CaLaSn6 (P4/mmm)

The starting structure is that of CaSn3 (Pm-3m), with half of the Ca replaced by La in one ordered arrangement.

Method
We optimised the atoms and lattice with plane-wave PBEsol in VASP, keeping the symmetry. For comparison we relaxed it with the machine-learned potential PET-OMAD-S.

Computing times, on virtual CPUs of a shared server
Method | k-points | One run
PBEsol (VASP) | 9×9×4 | 2.4 min on 6 CPUs
SCAN (VASP) | 9×9×4 | 29 min on 1 CPU
PET-OMAD-S | n/a | under 1 s on 1 CPU
One run is the wall time to compute the 8-atom cell from scratch, at fixed geometry with those k-points, plus any analysis of its bands, orbitals and charges, which differs between methods.

The density of states is a broadened average over interpolated bands, and can be 20% or more from the value at the Fermi level itself.

Structure
data_CaLaSn6
_symmetry_space_group_name_H-M 'P4/mmm'
_symmetry_Int_Tables_number 123
_cell_length_a 4.716
_cell_length_b 4.716
_cell_length_c 9.394
_cell_angle_alpha 90
_cell_angle_beta 90
_cell_angle_gamma 90
loop_
_atom_site_label
_atom_site_fract_x
_atom_site_fract_y
_atom_site_fract_z
Ca1 0 0 0
Sn1 0.5 0.5 0
Sn2 0 0.5 0.2455
Sn3 0.5 0.5 0.5
La1 0 0 0.5

Properties
Formation energy (eV/atom): PBEsol gives −0.560, PET-OMAD-S gives −0.520
Volume per atom (Å³): PBEsol gives 26.12, PET-OMAD-S gives 26.16
Bulk modulus (GPa): PET-OMAD-S gives 54
Density of states at E_F (states/eV per atom): PBEsol gives 0.47

It has no band gap in PBEsol.

Stability
At 0 K, PET-OMAD-S finds no imaginary vibration in a supercell of 32 atoms.